Relaxed structures: Pt2PdNi9

One point defect at a time was put into Pt2PdNi9: Ni vacancy (site 3 of 4); Ni vacancy (site 4 of 4); Pd vacancy. The perfect cell has 48 atoms. Its lattice was held, and the atoms relaxed.

Pt2PdNi9 (P4/mmm), spin-polarized, relaxed in r2SCAN:
{"group": "P4/mmm", "cell": {"a": 3.62, "c": 10.851}, "sites": [["Ni", "1a", 0, 0, 0], ["Ni", "2e", 0, 0.5, 0.5], ["Ni", "2g", 0, 0, 0.3333], ["Ni", "4i", 0, 0.5, 0.1665], ["Pd", "1c", 0.5, 0.5, 0], ["Pt", "2h", 0.5, 0.5, 0.3325]]}

Pt2PdNi9 (P4/mmm), spin-polarized, relaxed in PBEsol:
{"group": "P4/mmm", "cell": {"a": 3.596, "c": 10.787}, "sites": [["Ni", "1a", 0, 0, 0], ["Ni", "2e", 0, 0.5, 0.5], ["Ni", "2g", 0, 0, 0.3328], ["Ni", "4i", 0, 0.5, 0.1664], ["Pd", "1c", 0.5, 0.5, 0], ["Pt", "2h", 0.5, 0.5, 0.3326]]}

A neutral Ni vacancy (site 3 of 4) in Pt2PdNi9 (P4/mmm), 48-atom cell, spin-polarized, relaxed in r2SCAN:
{"group": "I4mm", "cell": {"a": 7.239, "c": 21.703}, "sites": [["Ni", "2a", 0, 0, 0.0009], ["Ni", "2a", 0, 0, 0.3321], ["Ni", "2a", 0, 0, 0.5007], ["Ni", "2a", 0, 0, 0.6667], ["Ni", "2a", 0, 0, 0.8326], ["Ni", "4b", 0, 0.5, 0.1666], ["Ni", "4b", 0, 0.5, 0.3339], ["Ni", "4b", 0, 0.5, 0.4997], ["Ni", "8d", 0, 0.2481, 0.0837], ["Ni", "8d", 0, 0.249, 0.2495], ["Ni", "8d", 0, 0.2495, 0.4166], ["Ni", "8d", 0, 0.2497, 0.9169], ["Ni", "8d", 0, 0.2516, 0.5835], ["Ni", "8d", 0, 0.2518, 0.7498], ["Pd", "8c", 0.2499, 0.2499, 0.5002], ["Pt", "8c", 0.2464, 0.2464, 0.1663], ["Pt", "8c", 0.25, 0.25, 0.3336]]}

A neutral Ni vacancy (site 3 of 4) in Pt2PdNi9 (P4/mmm), 48-atom cell, spin-polarized, relaxed in PBEsol:
{"group": "I4mm", "cell": {"a": 7.191, "c": 21.573}, "sites": [["Ni", "2a", 0, 0, 0.0005], ["Ni", "2a", 0, 0, 0.3328], ["Ni", "2a", 0, 0, 0.5005], ["Ni", "2a", 0, 0, 0.6664], ["Ni", "2a", 0, 0, 0.8331], ["Ni", "4b", 0, 0.5, 0.1664], ["Ni", "4b", 0, 0.5, 0.3338], ["Ni", "4b", 0, 0.5, 0.4998], ["Ni", "8d", 0, 0.2479, 0.0836], ["Ni", "8d", 0, 0.2488, 0.2496], ["Ni", "8d", 0, 0.2497, 0.4166], ["Ni", "8d", 0, 0.2499, 0.917], ["Ni", "8d", 0, 0.2513, 0.5836], ["Ni", "8d", 0, 0.2514, 0.7496], ["Pd", "8c", 0.2498, 0.2498, 0.5002], ["Pt", "8c", 0.2458, 0.2458, 0.1663], ["Pt", "8c", 0.2499, 0.2499, 0.8335]]}

A neutral Ni vacancy (site 4 of 4) in Pt2PdNi9 (P4/mmm), 48-atom cell, spin-polarized, relaxed in r2SCAN:
{"group": "Imm2", "cell": {"a": 7.239, "b": 7.239, "c": 21.703}, "sites": [["Ni", "2a", 0, 0, 0.0001], ["Ni", "2a", 0, 0, 0.1675], ["Ni", "2a", 0, 0, 0.4988], ["Ni", "2a", 0, 0, 0.6667], ["Ni", "2a", 0, 0, 0.8333], ["Ni", "2b", 0, 0.5, 0.0005], ["Ni", "2b", 0, 0.5, 0.1686], ["Ni", "2b", 0, 0.5, 0.3333], ["Ni", "2b", 0, 0.5, 0.4983], ["Ni", "2b", 0, 0.5, 0.6662], ["Ni", "2b", 0, 0.5, 0.8333], ["Ni", "4c", 0.2473, 0.5, 0.7498], ["Ni", "4c", 0.2477, 0.5, 0.2504], ["Ni", "4c", 0.2494, 0.5, 0.4163], ["Ni", "4c", 0.2496, 0, 0.4161], ["Ni", "4c", 0.2497, 0, 0.5833], ["Ni", "4c", 0.2498, 0, 0.0835], ["Ni", "8e", 0.2486, 0.2494, 0.8333], ["Ni", "8e", 0.2491, 0.2505, 0.1672], ["Ni", "8e", 0.2495, 0.2496, 0.4996], ["Pd", "4d", 0, 0.2421, 0.2528], ["Pd", "4d", 0, 0.2494, 0.7498], ["Pt", "4d", 0, 0.245, 0.414], ["Pt", "4d", 0, 0.2504, 0.9164], ["Pt", "4d", 0, 0.2505, 0.5832], ["Pt", "4d", 0, 0.2506, 0.0843]]}

A neutral Ni vacancy (site 4 of 4) in Pt2PdNi9 (P4/mmm), 48-atom cell, spin-polarized, relaxed in PBEsol:
{"group": "Imm2", "cell": {"a": 7.191, "b": 7.191, "c": 21.573}, "sites": [["Ni", "2a", 0, 0, 0.0002], ["Ni", "2a", 0, 0, 0.1674], ["Ni", "2a", 0, 0, 0.4991], ["Ni", "2a", 0, 0, 0.6664], ["Ni", "2a", 0, 0, 0.8332], ["Ni", "2b", 0, 0.5, 0.0003], ["Ni", "2b", 0, 0.5, 0.1687], ["Ni", "2b", 0, 0.5, 0.3333], ["Ni", "2b", 0, 0.5, 0.4984], ["Ni", "2b", 0, 0.5, 0.6665], ["Ni", "2b", 0, 0.5, 0.8331], ["Ni", "4c", 0.2463, 0.5, 0.75], ["Ni", "4c", 0.2464, 0.5, 0.2505], ["Ni", "4c", 0.2481, 0.5, 0.416], ["Ni", "4c", 0.2495, 0.5, 0.9158], ["Ni", "4c", 0.2497, 0, 0.5836], ["Ni", "4c", 0.2497, 0, 0.0835], ["Ni", "8e", 0.2477, 0.25, 0.8333], ["Ni", "8e", 0.2483, 0.2501, 0.1673], ["Ni", "8e", 0.2488, 0.2497, 0.4996], ["Pd", "4d", 0, 0.2404, 0.2531], ["Pd", "4d", 0, 0.2482, 0.7497], ["Pt", "4d", 0, 0.2433, 0.4137], ["Pt", "4d", 0, 0.2497, 0.9166], ["Pt", "4d", 0, 0.2508, 0.5834], ["Pt", "4d", 0, 0.2509, 0.084]]}

A neutral Pd vacancy in Pt2PdNi9 (P4/mmm), 48-atom cell, spin-polarized, relaxed in r2SCAN:
{"group": "I4/mmm", "cell": {"a": 7.239, "c": 21.703}, "sites": [["Ni", "8h", 0.2454, 0.2454, 0.5], ["Ni", "16m", 0.2498, 0.2498, 0.334], ["Ni", "16n", 0, 0.2437, 0.4194], ["Ni", "16n", 0, 0.2498, 0.2506], ["Ni", "16n", 0, 0.2509, 0.083], ["Pd", "2a", 0, 0, 0], ["Pd", "4c", 0, 0.5, 0], ["Pt", "4e", 0, 0, 0.1658], ["Pt", "4e", 0, 0, 0.3357], ["Pt", "8g", 0, 0.5, 0.166]]}

A neutral Pd vacancy in Pt2PdNi9 (P4/mmm), 48-atom cell, spin-polarized, relaxed in PBEsol:
{"group": "I4/mmm", "cell": {"a": 7.191, "c": 21.573}, "sites": [["Ni", "8h", 0.2451, 0.2451, 0.5], ["Ni", "16m", 0.2497, 0.2497, 0.3345], ["Ni", "16n", 0, 0.2431, 0.4196], ["Ni", "16n", 0, 0.2507, 0.0827], ["Ni", "16n", 0, 0.2508, 0.2504], ["Pd", "2a", 0, 0, 0], ["Pd", "4c", 0, 0.5, 0], ["Pt", "4e", 0, 0, 0.1664], ["Pt", "4e", 0, 0, 0.3346], ["Pt", "8g", 0, 0.5, 0.1653]]}
